Tetragonal NbCo3Si5 from first principles

This crystal was derived from MoCo3Si5 (I-4m2; itself made from CoSi2 by substitution) by replacing Mo by Nb.

Structure relaxed by r2SCAN in our DFT code. Relaxed separately: the hybrid HSE06 (our DFT code) and PBEsol (our DFT code).

Computing times, on virtual CPUs of a shared AMD EPYC server
Method | k-points | One run
r2SCAN (our DFT code) | 8×8×8 | 76 s on 1 CPU
PBEsol (our DFT code) | 8×8×8 | 77 s on 1 CPU
SCAN+rVV10 (VASP) | 8×8×8 | not given
r2SCAN+rVV10 (our DFT code) | 8×8×8 | 51 s on 1 CPU
HSE06 (our DFT code) | 8×8×8 | 75 s on 8 CPUs
One run is the wall time to compute the 9-atom cell from scratch, at fixed geometry with those k-points, plus any analysis of its bands, orbitals and charges, which differs between methods.

The properties listed below are for a state with no moment on Co. HSE06 tends to make a metal's bands too wide and its moments too large, so a GGA is often nearer to measurement. The density of states is a broadened average over interpolated bands, and can be 20% or more from the value at the Fermi level itself.

data_NbCo3Si5
_symmetry_space_group_name_H-M 'I-4m2'
_symmetry_Int_Tables_number 119
_cell_length_a 3.837
_cell_length_b 3.837
_cell_length_c 16.382
_cell_angle_alpha 90
_cell_angle_beta 90
_cell_angle_gamma 90
loop_
_atom_site_label
_atom_site_fract_x
_atom_site_fract_y
_atom_site_fract_z
Si1 0 0.5 0.08
Si2 0 0.5 0.25
Si3 0.5 0 0.08
Co1 0 0 0.1616
Co2 0 0 0.5
Nb1 0.5 0 0.25

Formation energy (eV/atom): r2SCAN gives −0.407, HSE06 gives −0.315, PBEsol gives −0.551
Volume per atom (Å³): r2SCAN gives 13.40, HSE06 gives 13.23, PBEsol gives 13.31
Bulk modulus (GPa): r2SCAN gives 193, PBEsol gives 193
Density of states at E_F (states/eV per atom): r2SCAN gives 0.30, HSE06 gives 0.24, PBEsol gives 0.32
Shear modulus (GPa): r2SCAN gives 89, PBEsol gives 86
Debye temperature from elasticity (K): r2SCAN gives 557, PBEsol gives 545

It has no band gap in r2SCAN, and the states at the Fermi level are mainly Co d and Si p. It has none in HSE06 either. The machine-learned potential PET-OMat-S disagrees on the shear modulus, giving 58 GPa.

At 0 K, PBEsol finds no imaginary vibration at the zone centre.